Relaxed structures: LaTiSO6

In LaTiSO6, every La atom was replaced by Sc, Y, Pr or Lu. Each began in the structure of LaTiSO6, and the atoms and the lattice relaxed within its symmetry.

YTiSO6 (P312), held on the lattice of LaTiSO6, spin-polarized, relaxed in PBE (VASP):
{"group": "P312", "cell": {"a": 5.028, "c": 5.126}, "sites": [["O", "6l", 0.0479, 0.3593, 0.7971], ["S", "1c", "1/3", "2/3", 0], ["Ti", "1a", 0, 0, 0], ["Y", "1f", "2/3", "1/3", 0.5]]}
